Cu3CdSn2O6 (P4mm)

Cu3CdSn2O6 was modelled from Mg3CdSn2O6 (P4mm; itself made from SnO by substitution) by replacing Mg by Cu.

The geometry is from r2SCAN+rVV10 (VASP, 520 eV cutoff) under symmetry constraints. Single-point runs followed with mTASK (VASP). Values from rev-vdW-DF2 (VASP) follow a separate relaxation.

Computing times, on virtual CPUs of a shared Intel Xeon server
Method | k-points | One run
r2SCAN+rVV10 (VASP) | 8×8×3 | 3.2 min on 6 CPUs
rev-vdW-DF2 (VASP) | 8×8×3 | 2 min on 4 CPUs
mTASK (VASP) | 8×8×3 | 33 min on 2 CPUs
One run is the wall time to compute the 12-atom cell from scratch, at fixed geometry with those k-points, plus any analysis of its bands, orbitals and charges, which differs between methods.

The cell's proportions changed by 23% as it relaxed. A machine-learned potential finds that this structure, once disturbed, distorts and gains at least 14 meV per atom. mTASK is a more strongly nonlocal form of the meta-GGA TASK, made for the gaps of low-dimensional materials. The density of states is a broadened average over interpolated bands, and can be 20% or more from the value at the Fermi level itself. A review of the runs doubts the band gap and density of states, as a missing or small moment may come from starting with too little spin, or none.

data_Cu3CdSn2O6
_symmetry_space_group_name_H-M 'P4mm'
_symmetry_Int_Tables_number 99
_cell_length_a 3.894
_cell_length_b 3.894
_cell_length_c 10.06
_cell_angle_alpha 90
_cell_angle_beta 90
_cell_angle_gamma 90
loop_
_atom_site_label
_atom_site_fract_x
_atom_site_fract_y
_atom_site_fract_z
O1 0 0.5 0.9571
O2 0 0.5 0.2795
O3 0 0.5 0.6847
Cu1 0.5 0.5 0.2494
Cu2 0.5 0.5 0.6486
Cu3 0.5 0.5 0.9688
Cd1 0 0 0.0972
Sn1 0 0 0.4057
Sn2 0 0 0.7878

Property | Method and value
Formation energy (eV/atom) | r2SCAN+rVV10 gives −0.905, rev-vdW-DF2 gives −0.881
Volume per atom (Å³) | r2SCAN+rVV10 gives 12.71, rev-vdW-DF2 gives 13.00
Density of states within 0.4 eV of E_F (states/eV per atom) | r2SCAN+rVV10 gives 0.25, rev-vdW-DF2 gives 0.30, mTASK gives 0.21

It has no band gap in r2SCAN+rVV10, and the states at the Fermi level are mainly Cu d and O p. The hybrid HSE06 in the program VASP has no result, as it failed a test of convergence.